Relaxed structures: SrAg3Se3

One point defect at a time was put into SrAg3Se3: Sr interstitial; B interstitial. The perfect cell has 28 atoms. Its lattice was held, and the atoms relaxed.

A neutral Sr interstitial in SrAg3Se3 (R-3), 28-atom cell, relaxed in r2SCAN:
{"group": "R-3", "cell": {"a": 7.539, "c": 43.834}, "sites": [["Ag", "18f", 0, 0.3401, 0.0609], ["Ag", "18f", 0.0002, 0.3347, 0.898], ["Se", "18f", 0, 0.3283, 0.9593], ["Se", "18f", 0.0002, 0.3322, 0.1261], ["Sr", "3b", 0, 0, 0.5], ["Sr", "6c", 0, 0, 0.1669], ["Sr", "6c", 0, 0, 0.3333]]}

A neutral Sr interstitial in SrAg3Se3 (R-3), 28-atom cell, relaxed in PBEsol:
{"group": "R-3", "cell": {"a": 7.427, "c": 42.925}, "sites": [["Ag", "18f", 0, 0.6667, 0.7689], ["Ag", "18f", 0, 0.6532, 0.9395], ["Se", "18f", 0, 0.6782, 0.0403], ["Se", "18f", 0.0001, 0.3327, 0.1256], ["Sr", "3b", 0, 0, 0.5], ["Sr", "6c", 0, 0, 0.1668], ["Sr", "6c", 0, 0, 0.3333]]}

A neutral B interstitial in SrAg3Se3 (R-3), 28-atom cell, relaxed in r2SCAN:
29
Lattice="-7.5394 0 0 3.7697 -6.5293 0 3.7697 -2.1764 14.6114" pbc="T T T"
Sr -0.007 -4.269 0.006
Sr -3.714 -2.077 0.013
Se -1.284 -6.416 1.72
Se 2.539 -4.429 1.756
Se -1.322 -2.023 1.882
Ag 1.285 -2.139 2.249
Ag -2.557 -4.267 2.656
Ag 1.059 -6.534 2.972
Ag 1.948 -4.108 4.227
Ag -1.633 -6.807 4.263
Ag -0.739 -2.738 4.28
Se 1.03 -6.18 5.834
Se 1.309 -2.163 5.803
Se -1.987 -4.492 5.854
B -0.573 -5.516 6.797
Sr 3.74 -6.54 7.434
Sr -3.653 -2.268 7.367
Se -0.924 -6.129 8.631
Se 2.684 -4.318 9.142
Se -1.253 -2.102 9.142
Ag 1.353 -6.462 10.176
Ag -2.389 -4.369 10.185
Ag 0.963 -2.774 10.249
Ag 2.591 -4.333 11.991
Ag -1.221 -2.064 11.974
Ag -1.242 -6.43 12.172
Se 1.317 -2.095 12.815
Se 1.259 -6.465 12.853
Se -2.471 -4.25 12.859

A neutral B interstitial in SrAg3Se3 (R-3), 28-atom cell, relaxed in PBEsol:
29
Lattice="-7.4267 0 0 3.7134 -6.4317 0 3.7134 -2.1439 14.3082" pbc="T T T"
Sr -0.042 -4.202 0.01
Sr -3.682 -2.06 0.004
Se -1.327 -6.321 1.696
Se 2.519 -4.4 1.698
Se -1.317 -1.981 1.849
Ag 1.267 -2.134 2.202
Ag -2.536 -4.194 2.716
Ag 1.009 -6.405 2.869
Ag 2.007 -4.039 4.15
Ag -1.557 -6.746 4.247
Ag -0.693 -2.658 4.212
Se 1.029 -6.096 5.662
Se -1.996 -4.403 5.691
Se 1.294 -2.187 5.744
B -0.588 -5.457 6.612
Sr -3.572 -2.214 7.241
Sr 3.687 -6.429 7.273
Se -0.911 -6.022 8.471
Se 2.574 -4.247 8.931
Se -1.171 -2.123 8.948
Ag 1.351 -6.435 9.922
Ag -2.421 -4.308 9.932
Ag 1.103 -2.494 10.044
Ag 2.487 -4.332 11.723
Ag -1.144 -2.059 11.742
Ag -1.27 -6.296 11.868
Se 1.195 -6.427 12.571
Se -2.48 -4.159 12.577
Se 1.353 -2.064 12.602
